Relaxed structures: Fe2Ni3

In Fe2Ni3, a fraction x of the Fe atoms was replaced by Co. Every composition used one cell of 5 atoms with 2 of these sites, and the atoms and the lattice relaxed.

Fe2Ni3 (C2/m), spin-polarized, relaxed in r2SCAN:
{"group": "C2/m", "cell": {"a": 7.857, "b": 3.513, "c": 5.562, "beta": 133.81}, "sites": [["Fe", "4i", 0.0919, 0.5, 0.7966], ["Ni", "2a", 0, 0, 0], ["Ni", "4i", 0.1996, 0, 0.6025]]}

Fe2Ni3 (C2/m), spin-polarized, relaxed in PBEsol:
{"group": "C2/m", "cell": {"a": 7.843, "b": 3.486, "c": 5.544, "beta": 134.95}, "sites": [["Fe", "4i", 0.0944, 0.5, 0.3902], ["Ni", "2a", 0, 0, 0], ["Ni", "4i", 0.1998, 0, 0.7978]]}

Fe2Ni3 (C2/m), spin-polarized, relaxed in r2SCAN+rVV10:
{"group": "C2/m", "cell": {"a": 7.836, "b": 3.498, "c": 5.549, "beta": 133.87}, "sites": [["Fe", "4i", 0.0922, 0.5, 0.7967], ["Ni", "2a", 0, 0, 0], ["Ni", "4i", 0.1995, 0, 0.602]]}

Fe2Ni3 (C2/m), spin-polarized, relaxed in HSE06:
{"group": "C2/m", "cell": {"a": 7.731, "b": 3.689, "c": 5.414, "beta": 131.57}, "sites": [["Fe", "4i", 0.0904, 0.5, 0.7987], ["Ni", "2a", 0, 0, 0], ["Ni", "4i", 0.2044, 0, 0.6129]]}

FeCoNi3 (Cm), spin-polarized, relaxed in PBEsol:
{"group": "Cm", "cell": {"a": 7.737, "b": 3.487, "c": 5.472, "beta": 134.37}, "sites": [["Co", "2a", 0.2022, 0, 0.6041], ["Fe", "2a", 0.299, 0.5, 0.3988], ["Ni", "2a", 0.0987, 0.5, 0.7991], ["Ni", "2a", 0.4015, 0, 0.1986], ["Ni", "2a", 0.4986, 0.5, 0.9994]]}

FeCoNi3 (Cm), spin-polarized, relaxed in r2SCAN+rVV10:
{"group": "Cm", "cell": {"a": 7.745, "b": 3.514, "c": 5.475, "beta": 133.98}, "sites": [["Co", "2a", 0.2045, 0, 0.6083], ["Fe", "2a", 0.2977, 0.5, 0.3975], ["Ni", "2a", 0.0992, 0.5, 0.798], ["Ni", "2a", 0.3986, 0, 0.1941], ["Ni", "2a", 0.5, 0.5, 0.002]]}

FeCoNi3 (Cm), spin-polarized, relaxed in HSE06:
{"group": "Cm", "cell": {"a": 7.871, "b": 3.633, "c": 5.53, "beta": 133.77}, "sites": [["Co", "2a", 0.2114, 0, 0.616], ["Fe", "2a", 0.2909, 0.5, 0.3925], ["Ni", "2a", 0.0041, 0, 0.0082], ["Ni", "2a", 0.0996, 0.5, 0.7903], ["Ni", "2a", 0.394, 0, 0.193]]}

Co2Ni3 (C2/m), spin-polarized, relaxed in r2SCAN+rVV10:
{"group": "C2/m", "cell": {"a": 7.628, "b": 3.518, "c": 5.378, "beta": 133.33}, "sites": [["Co", "4i", 0.199, 0, 0.5972], ["Ni", "2a", 0, 0, 0], ["Ni", "4i", 0.0998, 0.5, 0.8018]]}
